Relaxed structures: Ta3Nb3Pt2

In Ta3Nb3Pt2, every Ta atom was replaced by Ti, Hf or W. Each began in the structure of Ta3Nb3Pt2, and the atoms and the lattice relaxed within its symmetry.

Ta3Nb3Pt2 (Pmm2), relaxed in PBEsol (our DFT code):
{"group": "Pmm2", "cell": {"a": 5.098, "b": 5.168, "c": 5.137}, "sites": [["Nb", "1a", 0, 0, 0.4966], ["Nb", "2f", 0.2509, 0.5, 0.7459], ["Pt", "1b", 0, 0.5, 0.2431], ["Pt", "1c", 0.5, 0, 0.7546], ["Ta", "1a", 0, 0, 0.9998], ["Ta", "2h", 0.5, 0.2493, 0.251]]}

Ta3Nb3Pt2 (Pmm2), relaxed in TM (VASP):
{"group": "Pmm2", "cell": {"a": 5.114, "b": 5.182, "c": 5.152}, "sites": [["Nb", "1a", 0, 0, 0.4967], ["Nb", "2f", 0.2509, 0.5, 0.7462], ["Pt", "1b", 0, 0.5, 0.2432], ["Pt", "1c", 0.5, 0, 0.7543], ["Ta", "1a", 0, 0, 0.9999], ["Ta", "2h", 0.5, 0.2493, 0.2507]]}

Ta3Nb3Pt2 (Pmm2), relaxed in r2SCAN+SOC (our DFT code):
{"group": "Pmm2", "cell": {"a": 5.127, "b": 5.2, "c": 5.168}, "sites": [["Nb", "1a", 0, 0, 0.497], ["Nb", "2f", 0.2508, 0.5, 0.7459], ["Pt", "1b", 0, 0.5, 0.2425], ["Pt", "1c", 0.5, 0, 0.7551], ["Ta", "1a", 0, 0, 0.9998], ["Ta", "2h", 0.5, 0.2493, 0.2508]]}

Ta3Nb3Pt2 (Pmm2), relaxed in HSE06 (our DFT code):
{"group": "Pmm2", "cell": {"a": 5.125, "b": 5.187, "c": 5.162}, "sites": [["Nb", "1a", 0, 0, 0.4972], ["Nb", "2f", 0.2506, 0.5, 0.7436], ["Pt", "1b", 0, 0.5, 0.2387], ["Pt", "1c", 0.5, 0, 0.7594], ["Ta", "1a", 0, 0, 0.9992], ["Ta", "2h", 0.5, 0.2496, 0.2531]]}

Ta3Nb3Pt2 (Pmm2), relaxed in LDA (SIESTA):
{"group": "Pmm2", "cell": {"a": 5.073, "b": 5.123, "c": 5.099}, "sites": [["Nb", "1a", 0, 0, 0.497], ["Nb", "2f", 0.2507, 0.5, 0.7472], ["Pt", "1b", 0, 0.5, 0.2448], ["Pt", "1c", 0.5, 0, 0.7526], ["Ta", "1a", 0, 0, 0.9997], ["Ta", "2h", 0.5, 0.2494, 0.2497]]}

Ti3Nb3Pt2 (Pmm2), relaxed in PBEsol (our DFT code):
{"group": "Pmm2", "cell": {"a": 5.053, "b": 5.084, "c": 5.046}, "sites": [["Nb", "1a", 0, 0, 0.502], ["Nb", "2h", 0.5, 0.2503, 0.2485], ["Pt", "1b", 0, 0.5, 0.2505], ["Pt", "1c", 0.5, 0, 0.7534], ["Ti", "1a", 0, 0, 0.0012], ["Ti", "2f", 0.2497, 0.5, 0.754]]}

Ti3Nb3Pt2 (Pmm2), relaxed in r2SCAN+SOC (our DFT code):
{"group": "Pmm2", "cell": {"a": 5.1, "b": 5.108, "c": 5.081}, "sites": [["Nb", "1a", 0, 0, 0.5022], ["Nb", "2h", 0.5, 0.2504, 0.2482], ["Pt", "1b", 0, 0.5, 0.251], ["Pt", "1c", 0.5, 0, 0.7532], ["Ti", "1a", 0, 0, 0.001], ["Ti", "2f", 0.2495, 0.5, 0.7543]]}

Hf3Nb3Pt2 (Pmm2), relaxed in PBEsol (our DFT code):
{"group": "Pmm2", "cell": {"a": 5.183, "b": 5.282, "c": 5.226}, "sites": [["Hf", "1a", 0, 0, 0.9955], ["Hf", "2h", 0.5, 0.2512, 0.2509], ["Nb", "1a", 0, 0, 0.4994], ["Nb", "2f", 0.2495, 0.5, 0.747], ["Pt", "1b", 0, 0.5, 0.2465], ["Pt", "1c", 0.5, 0, 0.7507]]}

Hf3Nb3Pt2 (Pmm2), relaxed in r2SCAN+SOC (our DFT code):
{"group": "Pmm2", "cell": {"a": 5.208, "b": 5.328, "c": 5.26}, "sites": [["Hf", "1a", 0, 0, 0.9959], ["Hf", "2h", 0.5, 0.2512, 0.2505], ["Nb", "1a", 0, 0, 0.4997], ["Nb", "2f", 0.2495, 0.5, 0.7473], ["Pt", "1b", 0, 0.5, 0.2467], ["Pt", "1c", 0.5, 0, 0.7501]]}

W3Nb3Pt2 (Pmm2), relaxed in PBEsol (our DFT code):
{"group": "Pmm2", "cell": {"a": 5.037, "b": 5.067, "c": 5.06}, "sites": [["Nb", "1a", 0, 0, 0.4976], ["Nb", "2f", 0.2501, 0.5, 0.7554], ["Pt", "1b", 0, 0.5, 0.2562], ["Pt", "1c", 0.5, 0, 0.7426], ["W", "1a", 0, 0, 0.9994], ["W", "2h", 0.5, 0.2491, 0.2406]]}

W3Nb3Pt2 (Pmm2), relaxed in TM (VASP):
{"group": "Pmm2", "cell": {"a": 5.05, "b": 5.083, "c": 5.076}, "sites": [["Nb", "1a", 0, 0, 0.4976], ["Nb", "2f", 0.2501, 0.5, 0.7552], ["Pt", "1b", 0, 0.5, 0.2561], ["Pt", "1c", 0.5, 0, 0.743], ["W", "1a", 0, 0, 0.9993], ["W", "2h", 0.5, 0.2491, 0.2408]]}

W3Nb3Pt2 (Pmm2), relaxed in r2SCAN+SOC (our DFT code):
{"group": "Pmm2", "cell": {"a": 5.062, "b": 5.096, "c": 5.094}, "sites": [["Nb", "1a", 0, 0, 0.4973], ["Nb", "2f", 0.2498, 0.5, 0.7574], ["Pt", "1b", 0, 0.5, 0.26], ["Pt", "1c", 0.5, 0, 0.7401], ["W", "1a", 0, 0, 0.9991], ["W", "2h", 0.5, 0.2486, 0.2383]]}

W3Nb3Pt2 (Pmm2), relaxed in HSE06 (our DFT code):
{"group": "Pmm2", "cell": {"a": 5.054, "b": 5.061, "c": 5.097}, "sites": [["Nb", "1a", 0, 0, 0.4955], ["Nb", "2f", 0.2481, 0.5, 0.7628], ["Pt", "1b", 0, 0.5, 0.2711], ["Pt", "1c", 0.5, 0, 0.7349], ["W", "1a", 0, 0, 0.9949], ["W", "2h", 0.5, 0.2475, 0.233]]}

W3Nb3Pt2 (Pmm2), relaxed in LDA (SIESTA):
{"group": "Pmm2", "cell": {"a": 5.013, "b": 5.039, "c": 5.034}, "sites": [["Nb", "1a", 0, 0, 0.4976], ["Nb", "2f", 0.2502, 0.5, 0.7552], ["Pt", "1b", 0, 0.5, 0.2555], ["Pt", "1c", 0.5, 0, 0.7431], ["W", "1a", 0, 0, 0.9992], ["W", "2h", 0.5, 0.2492, 0.241]]}

Hf3Nb3Pt2 (Pmm2), held on the lattice of Ta3Nb3Pt2, relaxed in r2SCAN (our DFT code):
{"group": "Pmm2", "cell": {"a": 5.13, "b": 5.201, "c": 5.172}, "sites": [["Hf", "1a", 0, 0, 0.9959], ["Hf", "2h", 0.5, 0.2513, 0.2504], ["Nb", "1a", 0, 0, 0.5], ["Nb", "2f", 0.2494, 0.5, 0.7471], ["Pt", "1b", 0, 0.5, 0.2464], ["Pt", "1c", 0.5, 0, 0.7506]]}

Hf3Nb3Pt2 (Pmm2), held on the lattice of Ta3Nb3Pt2, relaxed in PBEsol (our DFT code):
{"group": "Pmm2", "cell": {"a": 5.098, "b": 5.168, "c": 5.137}, "sites": [["Hf", "1a", 0, 0, 0.9956], ["Hf", "2h", 0.5, 0.2511, 0.2507], ["Nb", "1a", 0, 0, 0.4995], ["Nb", "2f", 0.2495, 0.5, 0.747], ["Pt", "1b", 0, 0.5, 0.2465], ["Pt", "1c", 0.5, 0, 0.7508]]}

Hf3Nb3Pt2 (Pmm2), held on the lattice of Ta3Nb3Pt2, relaxed in r2SCAN+SOC (our DFT code):
{"group": "Pmm2", "cell": {"a": 5.126, "b": 5.2, "c": 5.168}, "sites": [["Hf", "1a", 0, 0, 0.996], ["Hf", "2h", 0.5, 0.2512, 0.2503], ["Nb", "1a", 0, 0, 0.4999], ["Nb", "2f", 0.2495, 0.5, 0.7473], ["Pt", "1b", 0, 0.5, 0.2466], ["Pt", "1c", 0.5, 0, 0.7503]]}
